Relaxed structures: Co5Ni2

In Co5Ni2, every Ni atom was replaced by Fe, Cu, Ru or Pd. Each began in the structure of Co5Ni2, and the atoms and the lattice relaxed within its symmetry.

Co5Fe2 (C2/m), spin-polarized, relaxed in PBEsol (VASP):
{"group": "C2/m", "cell": {"a": 7.821, "b": 3.477, "c": 5.527, "beta": 98.05}, "sites": [["Co", "2a", 0, 0, 0], ["Co", "4i", 0.1452, 0, 0.429], ["Co", "4i", 0.2148, 0.5, 0.1446], ["Fe", "4i", 0.0714, 0.5, 0.7196]]}

Co5Pd2 (C2/m), spin-polarized, relaxed in PBEsol (VASP):
{"group": "C2/m", "cell": {"a": 8.082, "b": 3.592, "c": 5.722, "beta": 98.81}, "sites": [["Co", "2a", 0, 0, 0], ["Co", "4i", 0.1502, 0, 0.4263], ["Co", "4i", 0.2138, 0.5, 0.1464], ["Pd", "4i", 0.0723, 0.5, 0.7219]]}

Co5Pd2 (C2/m), held on the lattice of Co5Ni2, spin-polarized, relaxed in PBEsol (VASP):
{"group": "C2/m", "cell": {"a": 7.706, "b": 3.483, "c": 5.466, "beta": 98.41}, "sites": [["Co", "2a", 0, 0, 0], ["Co", "4i", 0.1479, 0, 0.4269], ["Co", "4i", 0.2152, 0.5, 0.146], ["Pd", "4i", 0.0723, 0.5, 0.722]]}
